Relaxed structures: HfSnO4

Films of HfSnO4 were cut with (100) or (110) faces. Each has the bulk's composition, and bare surfaces. Indices refer to the conventional cell of the ordered crystal (C2/m). On the tetragonal axes of the simpler crystal in which Sn and Hf aren't told apart, (100) is of the type {001} and (110) is of the type {101}. The in-plane lattice was held at the bulk's, and all atoms relaxed.

HfSnO4 (C2/m), relaxed in PBE (VASP):
{"group": "C2/m", "cell": {"a": 11.297, "b": 4.03, "c": 8.026, "beta": 111.09}, "sites": [["Hf", "4i", 0.127, 0, 0.9421], ["O", "4i", 0.0764, 0, 0.1626], ["O", "4i", 0.0769, 0, 0.6661], ["O", "4i", 0.1731, 0.5, 0.9657], ["O", "4i", 0.174, 0.5, 0.4623], ["Sn", "4i", 0.1244, 0, 0.4386]]}

The (100) surface of HfSnO4 (C2/m), 10.5 Å film, relaxed in PBE (VASP):
24
Lattice="8.0264 0 0 0 4.0298 0 0 0 21.9299" pbc="T T F"
O 3.028 0 6.528
O 7.053 0 6.535
Hf 1.029 0 7.045
Sn 5.04 0 7.054
O 1.027 2.015 7.498
O 5.039 2.015 7.55
O 1.049 0 9.088
O 5.034 0 9.172
Hf 1.054 2.015 9.605
Sn 5.043 2.015 9.668
O 7.076 2.015 10.149
O 3.017 2.015 10.176
O 1.049 2.015 11.754
O 5.016 2.015 11.781
Hf 3.012 2.015 12.325
Sn 7.049 2.015 12.262
O 3.017 0 12.842
O 7.058 0 12.758
O 3.039 2.015 14.432
O 7.053 2.015 14.38
Hf 3.036 0 14.885
Sn 7.052 0 14.876
O 1.038 0 15.402
O 5.039 0 15.395

The (110) surface of HfSnO4 (C2/m), 11.3 Å film, relaxed in PBE (VASP):
36
Lattice="8.0264 0 0 -2.0328 5.6419 0 0 0 22.989" pbc="T T F"
O 2.99 4.363 6.503
O -1.038 4.392 6.565
O 0.987 2.03 7.266
O 5.049 2.023 7.263
Sn 3.024 2.593 7.418
Hf 7.045 2.65 7.426
O 7.037 0.544 8.014
O 2.998 0.598 7.991
Hf 0.971 0.029 8.09
Sn 5.026 0.023 8.094
O -0.975 3.716 9.06
O 2.992 3.745 9.083
O 1.002 0.39 10.211
O 5.013 0.4 10.209
Sn 3.014 4.121 11.113
Hf -0.983 4.151 11.119
O 5.036 3.659 11.249
O 0.991 3.66 11.272
O 2.991 2.098 11.74
O 7.035 2.097 11.717
Hf 0.983 1.606 11.87
Sn 5.012 1.635 11.876
O -1.002 5.367 12.778
O 3.013 5.356 12.78
O 0.975 2.04 13.929
O 5.035 2.011 13.906
Hf 1.061 0.086 14.899
Sn 5.034 0.092 14.895
O 0.99 5.213 14.975
O 5.028 5.159 14.998
Hf 0.982 3.107 15.563
Sn 5.002 3.163 15.571
O -0.987 3.727 15.723
O 2.978 3.733 15.726
O 1.038 1.364 16.424
O 5.036 1.393 16.486
